Relaxed structures: Cs2RuCl2Br4

In Cs2RuCl2Br4, every Ru atom was replaced by Ti, Rh, Os or Ir. Each began in the structure of Cs2RuCl2Br4, and the atoms and the lattice relaxed within its symmetry.

Cs2TiCl2Br4 (I4/mmm), relaxed in PBEsol (VASP):
{"group": "I4/mmm", "cell": {"a": 7.4, "c": 10.55}, "sites": [["Br", "8h", 0.24, 0.24, 0], ["Cl", "4e", 0, 0, 0.2207], ["Cs", "4d", 0, 0.5, 0.25], ["Ti", "2a", 0, 0, 0]]}

Cs2RhCl2Br4 (I4/mmm), spin-polarized, relaxed in PBEsol (VASP):
{"group": "I4/mmm", "cell": {"a": 7.08, "c": 11.072}, "sites": [["Br", "8h", 0.2458, 0.2458, 0], ["Cl", "4e", 0, 0, 0.2105], ["Cs", "4d", 0, 0.5, 0.25], ["Rh", "2a", 0, 0, 0]]}

Cs2OsCl2Br4 (I4/mmm), spin-polarized, relaxed in PBEsol (VASP):
{"group": "I4/mmm", "cell": {"a": 7.331, "c": 10.591}, "sites": [["Br", "8h", 0.2395, 0.2395, 0], ["Cl", "4e", 0, 0, 0.2201], ["Cs", "4d", 0, 0.5, 0.25], ["Os", "2a", 0, 0, 0]]}

Cs2IrCl2Br4 (I4/mmm), spin-polarized, relaxed in PBEsol (VASP):
{"group": "I4/mmm", "cell": {"a": 7.258, "c": 10.731}, "sites": [["Br", "8h", 0.2407, 0.2407, 0], ["Cl", "4e", 0, 0, 0.2173], ["Cs", "4d", 0, 0.5, 0.25], ["Ir", "2a", 0, 0, 0]]}
